Computed properties of Cd6SSeTe4 (P3m1)

The starting structure is that of CdTe (P6_3mc), with 1/6 of the Te replaced by Se and 1/6 of the Te replaced by S in one ordered arrangement.

Structure relaxed by r2SCAN in our DFT code. Also run on that structure: the hybrid HSE06 (our DFT code).

Computing times, on virtual CPUs of a shared AMD EPYC server
Method | k-points | One run
r2SCAN (our DFT code) | 7×7×1 | 94 s on 1 CPU
r2SCAN+D3(BJ)-ATM (our DFT code) | 7×7×1 | 76 s on 1 CPU
MN15 (VASP) | 4×4×1 | not given
HSE06 (our DFT code) | 4×4×1 | 78 s on 2 CPUs
HSE06 (VASP) | 4×4×1 | not given
One run is the wall time to compute the 12-atom cell from scratch, at fixed geometry with those k-points, plus any analysis of its bands, orbitals and charges, which differs between methods.

Spin-orbit coupling is left out of the properties listed below, though the crystal holds Te. The formation energy's elemental references include the S8 molecule. For the thermal conductivity, force constants were fitted to randomly displaced supercells, with k-meshes of their own, for the phonons' Boltzmann equation with three-phonon, four-phonon and isotope scattering. The crystal is perfect, ordered and at its 0 K volume, and conduction and scattering by electrons are left out. With r2SCAN or PBEsol, half of about 90 measured crystals came within a fifth and nine in ten within a factor of 2, not counting the softest and most anharmonic, for which no value is given. A random alloy can conduct several times less than an ordered one, and tens of times less if its masses differ widely. A learned potential lacks long-range dipole forces, and is typically 10 to 25% from DFT.

The crystal is trigonal (P3m1). Its primitive cell in POSCAR format:
Cd6SSeTe4
1.0
4.5097 0 0
-2.2549 3.9055 0
0 0 22.0869
S Se Cd Te
1 1 6 4
Direct
0.3333 0.6667 0.8009
0.6667 0.3333 0.9489
0.3333 0.6667 0.9829
0.6667 0.3333 0.159
0.3333 0.6667 0.3345
0.6667 0.3333 0.51
0.3333 0.6667 0.6856
0.6667 0.3333 0.8283
0.3333 0.6667 0.1118
0.6667 0.3333 0.2873
0.3333 0.6667 0.4628
0.6667 0.3333 0.6382

At 0 K, r2SCAN finds no imaginary vibration at the zone centre.

Property | Method and value
Band gap (eV) | r2SCAN gives 0.70, HSE06 gives 1.08
Formation energy (eV/atom) | r2SCAN gives −0.612
Volume per atom (Å³) | r2SCAN gives 32.42
Mean lattice thermal conductivity at 300 K (W/(m K)) | r2SCAN gives 3.40

In r2SCAN the gap is direct; the valence edge is mainly Te p. MN15 typically makes a semiconductor's gap 1.1 eV too wide. The hybrid MN15 in the program VASP disagrees on the band gap, giving 2.01 eV. All-electron LDA in the program FLEUR disagrees on the band gap, giving 0.04 eV.